Crystal record: Tm12Mn5Sb (Immm)

The starting structure is that of Ho12Co5Bi (Immm), with Ho replaced by Tm, Co replaced by Mn, and Bi replaced by Sb.

VASP relaxed the atoms and the lattice in PBE, with PBE PAW potentials (Mn_pv, Sb, Tm_3), a 520 eV cutoff, Gaussian smearing of 0.1 eV and 4×4×4 k-points along the computed cell's own vectors. The spins are collinear and spin–orbit coupling is left out, so no moment has an orbital part. An atom's moment is the part within a sphere round it, so the atoms' moments needn't add up to the cell's. In a test, such moments on V to Ni lay typically 0.2 to 0.4 μB from measured ordered moments. In a test, a search of spin orders like the one below ended with antiparallel spins for three in four known antiferromagnets, and with parallel ones for seven in eight ferromagnets.

Computing times, on virtual CPUs of a shared server
Method | k-points | Work | Runs | Total CPU time
PBE (VASP) | 4×4×4 | 1 cell of 18 atoms, relaxed | 6 | 10 h
A total includes any relaxation, mostly from another method's geometry, and further runs for band edges, spin states, other properties or references, whose cells and meshes can differ.

The 4f electrons of Tm are frozen in the core, as in Tm³⁺, so no computed moment includes theirs. By Hund's rules the free ion has 7 μB, from spin and orbit together, and a crystal's field can lower that. The PBE formation energy is against the pure elements, each relaxed by the same method, and has no fitted corrections. In a test on known compounds, such values lay typically 0.05 eV per atom from measured enthalpies, and over 0.18 in one case of ten. It doesn't show whether the crystal is stable against other compounds.

Net spin moment of the 18-atom cell, without the 4f electrons of Tm: PBE gives 7.29 μB
Formation energy: PBE gives −0.083 eV/atom
Volume: PBE gives 23.98 Å³ per atom

In PBE the state given has parallel spins, and no gap or one of under 0.1 eV. Its spins started with sizes of 4 μB on Mn. The crystal was first relaxed from a start with parallel spins, and two other patterns of signs were then tried at that geometry. The first state is the one given. The nearest other had antiparallel spins that don't cancel, with a net moment of 4.35 μB for this cell, and lay 11 meV per atom of Mn above it. An order that wasn't tried may lie lower. The relaxation kept the symmetry of the atoms and their starting spins. Any distortions of under 0.02 Å were then averaged out.

The crystal is orthorhombic (Immm). Its 18-atom cell in JSON:
{"lattice_angstrom": [[-4.7428, 4.6654, 4.8777], [4.7428, -4.6654, 4.8777], [4.7428, 4.6654, -4.8777]], "species": ["Mn", "Mn", "Mn", "Mn", "Mn", "Sb", "Tm", "Tm", "Tm", "Tm", "Tm", "Tm", "Tm", "Tm", "Tm", "Tm", "Tm", "Tm"], "fractional": [[0.6168, 0.5, 0.1168], [0.3832, 0.5, 0.8832], [0.1047, 0.1047, 0.0], [0.8953, 0.8953, 0.0], [0.0, 0.5, 0.5], [0.5, 0.0, 0.5], [0.8133, 0.221, 0.0343], [0.1867, 0.779, 0.9657], [0.1867, 0.221, 0.4076], [0.8133, 0.779, 0.5924], [0.6899, 0.8937, 0.2038], [0.3101, 0.1063, 0.7962], [0.6899, 0.4861, 0.7962], [0.3101, 0.5139, 0.2038], [0.5678, 0.2751, 0.2928], [0.4322, 0.7249, 0.7072], [0.9823, 0.2751, 0.7072], [0.0177, 0.7249, 0.2928]]}

Spin moments in μB, without the 4f electrons of Tm, in the same order of atoms:
PBE: 1.38 1.38 1.00 1.00 3.25 0.01 −0.13 −0.13 −0.13 −0.13 −0.09 −0.09 −0.09 −0.09 −0.02 −0.02 −0.02 −0.02